Orthorhombic HfZrNi8As4 from first principles

The starting structure is that of ZrNi4As2 (P4_2/mnm), with half of the Zr replaced by Hf in one ordered arrangement.

r2SCAN: meta-GGA DFT (VASP), gave the structure
MACE-MPA-0: machine-learned potential, relaxed for itself

Computing times, on virtual CPUs of a shared Intel Xeon server
Method | k-points | One run
r2SCAN (VASP) | 4×4×8 | not given
r2SCAN (GPAW) | 4×4×8 | 35 min on 8 CPUs
MACE-MPA-0 | n/a | under 1 s on 1 CPU
One run is the wall time to compute the 14-atom cell from scratch, at fixed geometry with those k-points, plus any analysis of its bands, orbitals and charges, which differs between methods.

The properties listed below are for a state with no moment on Ni. The density of states is a broadened average over interpolated bands, and can be 20% or more from the value at the Fermi level itself. The k-mesh alone can make changes of about 3% in the density of states, so its trend here is hardly resolved.

The crystal is orthorhombic, Cmmm (No. 65), with a = 9.906 Å, b = 9.933 Å, c = 3.723 Å. Its sites are Ni 8q (0.127, 0.284, 1/2), 8p (0.218, 0.127, 0); As 4h (0.284, 0, 1/2), 4i (0, 0.218, 0); Zr 2d (0, 0, 1/2); Hf 2b (0, 1/2, 0).

Property | r2SCAN | MACE-MPA-0
Formation energy (eV/atom) | −0.556 | −0.526
Volume per atom (Å³) | 13.08 | 13.54
Bulk modulus (GPa) | n/a | 165
Density of states within 0.4 eV of E_F (states/eV per atom) | 0.69 | n/a

It has no band gap in r2SCAN, and the states at the Fermi level are mainly Ni d.

At 0 K, MACE-MPA-0 finds no imaginary vibration in a supercell of 28 atoms.